Crystal record: Na7Co3V2O12 (C2)

The starting structure is that of Li7Co5O12 (C2/m), with the Co on one of its sites replaced by V, and Li replaced by Na.

VASP relaxed the atoms and the lattice in PBE+U, with PBE PAW potentials (O, Na_pv, V_pv, Co), a 520 eV cutoff, Gaussian smearing of 0.05 eV, U = 3.25 eV on V d, U = 3.32 eV on Co d and 5×5×2 k-points along the computed cell's own vectors. r2SCAN was run once at that geometry, with no U, from the same starting spins. The spins are collinear and spin–orbit coupling is left out, so no moment has an orbital part. An atom's moment is the part within a sphere round it, so the atoms' moments needn't add up to the cell's. In a test, such moments on V to Ni lay typically 0.2 to 0.4 μB from measured ordered moments. In a test, a search of spin orders like the one below ended with antiparallel spins for three in four known antiferromagnets, and with parallel ones for seven in eight ferromagnets.

Computing times, on virtual CPUs of a shared Intel Xeon server
Method | k-points | Work | Runs | Total CPU time
PBE+U (VASP) | 5×5×2 | 1 cell of 24 atoms, relaxed | 47 | 76 h
r2SCAN (VASP) | 5×5×2 | 1 cell of 24 atoms, fixed geometry | 1 | 7.1 h
A total includes any relaxation, mostly from another method's geometry, and further runs for band edges, spin states, other properties or references, whose cells and meshes can differ.

In a metal, r2SCAN tends to overstate moments. The PBE+U formation energy is against the pure elements, each relaxed by the same method but with no U on V or Co. It includes the fitted corrections of Wang et al. (2021) that the Materials Project uses: −0.687 eV for each O, −1.700 eV for each V and −1.638 eV for each Co. In a test on known compounds, such values lay typically 0.05 eV per atom from measured enthalpies, and over 0.18 in one case of ten. It doesn't show whether the crystal is stable against other compounds.

The crystal is monoclinic, C2 (No. 5), with a = 5.236 Å, b = 9.376 Å, c = 10.914 Å, β = 99.9°. These and the sites are of the conventional cell, and the computed one has 24 atoms.

Element | Site | Position | Spin moment in PBE+U (μB) | Spin moment in r2SCAN (μB)
O | 4c | 0.3435, 0.1719, 0.5976 | 0.01 | 0.00
O | 4c | 0.3091, 0.6793, 0.0994 | 0.10 | 0.14
O | 4c | 0.3966, 0.0005, 0.1048 | 0.00 | −0.02
O | 4c | 0.1170, 0.0036, 0.3984 | 0.05 | 0.06
O | 4c | 0.3118, 0.3205, 0.1000 | −0.10 | −0.15
O | 4c | 0.1377, 0.3232, 0.3995 | 0.05 | 0.08
Na | 4c | 0.2473, 0.4989, 0.2495 | 0.00 | 0.00
Na | 4c | 0.2410, 0.1609, 0.2463 | 0.00 | 0.00
Na | 4c | 0.2415, 0.8397, 0.2464 | 0.00 | 0.00
Na | 2a | 0, 0.0002, 0 | 0.00 | 0.00
V | 2b | 0, 0.1663, 1/2 | 0.99 | 0.96
V | 2b | 0, 0.8375, 1/2 | −1.80 | −1.65
Co | 2a | 0, 0.6589, 0 | 2.40 | 2.19
Co | 2b | 0, 0.4975, 1/2 | 2.70 | 2.65
Co | 2a | 0, 0.3427, 0 | −2.50 | −2.37

Net spin moment of the 24-atom cell: PBE+U gives 2.00 μB, r2SCAN gives 2.00 μB
Formation energy: PBE+U gives −1.797 eV/atom
Volume: PBE+U gives 11.00 Å³ per atom

In PBE+U the state given has antiparallel spins that don't cancel, and no gap or one of under 0.1 eV. Its spins started with sizes of 3 μB on V and 4 μB on Co. The crystal was first relaxed from a start with parallel spins, and one other pattern of signs was then tried at that geometry. That lay 160 meV per atom of Co or V below the first state, so it was relaxed in its turn and is the one given. The first had parallel spins, with a net moment of 14.92 μB for this cell. An order that wasn't tried may lie lower. The same was done from low starting moments on Co, which ended 8 meV per atom higher, with up to 1.1 μB on Co. The relaxation kept the symmetry of the atoms and their starting spins. Any distortions of under 0.02 Å were then averaged out. The crystal started in the space group C2/m and ended in C2. That change may belong to this one state at 0 K, and need not be seen in a sample.